Relaxed structures: CaPd2As2

Biaxial strain was applied to CaPd2As2 in the (001) plane. Positive strain is tensile. Indices refer to the conventional cell of the ordered crystal (I4/mmm). The atoms and the rest of the lattice relaxed, so that the only stress is the imposed one.

CaPd2As2 (I4/mmm), -1.5% biaxial strain in the (001) plane, relaxed in r2SCAN (VASP):
{"group": "I4/mmm", "cell": {"a": 4.24, "c": 10.395}, "sites": [["As", "4e", 0, 0, 0.382], ["Ca", "2a", 0, 0, 0], ["Pd", "4d", 0, 0.5, 0.25]]}

CaPd2As2 (I4/mmm), -1.5% biaxial strain in the (001) plane, relaxed in PBEsol (VASP):
{"group": "I4/mmm", "cell": {"a": 4.219, "c": 10.292}, "sites": [["As", "4e", 0, 0, 0.3808], ["Ca", "2a", 0, 0, 0], ["Pd", "4d", 0, 0.5, 0.25]]}

CaPd2As2 (I4/mmm), -1.5% biaxial strain in the (001) plane, relaxed in rSCAN (VASP):
{"group": "I4/mmm", "cell": {"a": 4.237, "c": 10.388}, "sites": [["As", "4e", 0, 0, 0.3822], ["Ca", "2a", 0, 0, 0], ["Pd", "4d", 0, 0.5, 0.25]]}

CaPd2As2 (I4/mmm), -3% biaxial strain in the (001) plane, relaxed in r2SCAN (VASP):
{"group": "I4/mmm", "cell": {"a": 4.176, "c": 10.579}, "sites": [["As", "4e", 0, 0, 0.3838], ["Ca", "2a", 0, 0, 0], ["Pd", "4d", 0, 0.5, 0.25]]}

CaPd2As2 (I4/mmm), -3% biaxial strain in the (001) plane, relaxed in PBEsol (VASP):
{"group": "I4/mmm", "cell": {"a": 4.155, "c": 10.48}, "sites": [["As", "4e", 0, 0, 0.3827], ["Ca", "2a", 0, 0, 0], ["Pd", "4d", 0, 0.5, 0.25]]}

CaPd2As2 (I4/mmm), -3% biaxial strain in the (001) plane, relaxed in rSCAN (VASP):
{"group": "I4/mmm", "cell": {"a": 4.173, "c": 10.569}, "sites": [["As", "4e", 0, 0, 0.384], ["Ca", "2a", 0, 0, 0], ["Pd", "4d", 0, 0.5, 0.25]]}

CaPd2As2 (I4/mmm), -4.5% biaxial strain in the (001) plane, relaxed in r2SCAN (VASP):
{"group": "I4/mmm", "cell": {"a": 4.111, "c": 10.781}, "sites": [["As", "4e", 0, 0, 0.3856], ["Ca", "2a", 0, 0, 0], ["Pd", "4d", 0, 0.5, 0.25]]}

CaPd2As2 (I4/mmm), -4.5% biaxial strain in the (001) plane, relaxed in PBEsol (VASP):
{"group": "I4/mmm", "cell": {"a": 4.091, "c": 10.683}, "sites": [["As", "4e", 0, 0, 0.3846], ["Ca", "2a", 0, 0, 0], ["Pd", "4d", 0, 0.5, 0.25]]}

CaPd2As2 (I4/mmm), -4.5% biaxial strain in the (001) plane, relaxed in LDA (GPAW):
{"group": "I4/mmm", "cell": {"a": 4.053, "c": 10.61}, "sites": [["As", "4e", 0, 0, 0.3851], ["Ca", "2a", 0, 0, 0], ["Pd", "4d", 0, 0.5, 0.25]]}

CaPd2As2 (I4/mmm), -4.5% biaxial strain in the (001) plane, relaxed in rSCAN (VASP):
{"group": "I4/mmm", "cell": {"a": 4.108, "c": 10.774}, "sites": [["As", "4e", 0, 0, 0.3858], ["Ca", "2a", 0, 0, 0], ["Pd", "4d", 0, 0.5, 0.25]]}

CaPd2As2 (I4/mmm), -4.5% biaxial strain in the (001) plane, other dimensions held, relaxed in r2SCAN (VASP):
{"group": "I4/mmm", "cell": {"a": 4.111, "c": 10.228}, "sites": [["As", "4e", 0, 0, 0.3846], ["Ca", "2a", 0, 0, 0], ["Pd", "4d", 0, 0.5, 0.25]]}

CaPd2As2 (I4/mmm), -4.5% biaxial strain in the (001) plane, other dimensions held, relaxed in PBEsol (VASP):
{"group": "I4/mmm", "cell": {"a": 4.091, "c": 10.121}, "sites": [["As", "4e", 0, 0, 0.3835], ["Ca", "2a", 0, 0, 0], ["Pd", "4d", 0, 0.5, 0.25]]}

CaPd2As2 (I4/mmm), -4.5% biaxial strain in the (001) plane, other dimensions held, relaxed in rSCAN (VASP):
{"group": "I4/mmm", "cell": {"a": 4.108, "c": 10.223}, "sites": [["As", "4e", 0, 0, 0.3847], ["Ca", "2a", 0, 0, 0], ["Pd", "4d", 0, 0.5, 0.25]]}
